Relaxed structures: YScIn2N4

Films of YScIn2N4 with (010) faces were cut to different thicknesses. Each has the bulk's composition, and bare surfaces. Indices refer to the conventional cell of the ordered crystal (Cm). The in-plane lattice was held at the bulk's, and all atoms relaxed.

The (010) surface of YScIn2N4 (Cm), 5.0 Å film, relaxed in PBEsol (Quantum ESPRESSO):
24
Lattice="5.6673 0.001 0 -1.7392 10.7839 0 0 0 16.3118" pbc="T T F"
In 0.521 2.427 6.464
In -0.519 5.426 6.525
Y 2.967 8.111 6.49
N -0.766 9.474 6.534
N 4.465 1.178 6.585
N 3.384 4.437 6.627
N 1.106 6.708 6.605
Sc 0.876 10.752 6.686
N 1.858 1.21 8.156
Y 3.583 2.763 8.156
N 0.45 3.879 8.156
Sc 2.17 5.476 8.156
N 3.746 7.016 8.156
In 0.096 8.096 8.156
N 1.919 9.45 8.156
In 3.803 10.677 8.156
Sc 0.876 10.752 9.626
N 4.465 1.178 9.726
N 3.384 4.437 9.685
N 1.106 6.708 9.707
In 0.521 2.427 9.848
In -0.519 5.426 9.787
Y 2.967 8.111 9.821
N -0.766 9.474 9.778

The (010) surface of YScIn2N4 (Cm), 6.6 Å film, relaxed in PBEsol (Quantum ESPRESSO):
32
Lattice="5.6673 0.001 0 -1.7392 10.7839 0 0 0 17.9677" pbc="T T F"
Y 2.952 8.066 6.376
N -0.69 9.479 6.4
N 4.858 1.455 6.566
N 0.941 6.608 6.581
In 1.022 2.724 6.695
In 4.77 5.327 6.714
Sc 0.999 10.763 6.669
N 2.824 4.108 6.761
N 3.706 6.788 7.941
In 0.09 8.1 7.897
N 2.048 9.449 7.873
In -1.707 10.746 7.859
N 2.013 1.249 8.083
Sc 1.866 5.439 8.053
Y 3.87 2.689 8.177
N 0.124 4.074 8.31
N -0.745 9.465 9.658
Y 3.001 8.081 9.791
Sc 2.735 0.047 9.915
N 1.143 6.641 9.884
N 4.575 1.396 10.027
In 0.959 2.708 10.071
N 2.917 4.057 10.095
In -0.837 5.354 10.109
N 1.955 9.5 11.207
Sc 1.868 5.371 11.299
In 0.153 8.116 11.272
In 3.9 10.719 11.254
N 1.811 1.216 11.387
N 3.988 6.847 11.401
Y 3.822 2.674 11.591
N 0.18 4.087 11.568

The (010) surface of YScIn2N4 (Cm), 8.3 Å film, relaxed in PBEsol (Quantum ESPRESSO):
40
Lattice="5.6673 0.001 0 -1.7392 10.7839 0 0 0 19.6236" pbc="T T F"
N 5.131 1.531 6.482
In 1.148 2.79 6.524
Y 2.881 8.026 6.509
In -0.848 5.373 6.619
N 0.938 6.677 6.602
N -0.845 9.422 6.606
N 2.868 4.149 6.685
Sc 0.738 10.645 6.717
In 5.594 0.033 8.047
Y 3.956 2.673 8.049
N 1.961 9.478 8.014
N 3.698 6.746 8.092
In 0.053 8.053 8.111
N 2.085 1.239 8.174
N 0.146 4.092 8.206
Sc 1.905 5.368 8.154
Sc 2.745 0.004 9.812
N 4.809 1.261 9.812
In 1.08 2.66 9.812
N 2.881 4.113 9.812
In 4.782 5.39 9.812
N 0.978 6.73 9.812
Y 2.922 8.124 9.812
N -0.748 9.431 9.812
N 2.085 1.239 11.45
N 0.146 4.092 11.418
Sc 1.905 5.368 11.47
N 3.698 6.746 11.532
In 0.053 8.053 11.513
In 5.594 0.033 11.577
Y 3.956 2.673 11.575
N 1.961 9.478 11.61
N 2.868 4.149 12.939
Sc 0.738 10.645 12.906
In -0.848 5.373 13.004
N 0.938 6.677 13.022
N -0.845 9.422 13.018
N 5.131 1.531 13.142
In 1.148 2.79 13.1
Y 2.881 8.026 13.115
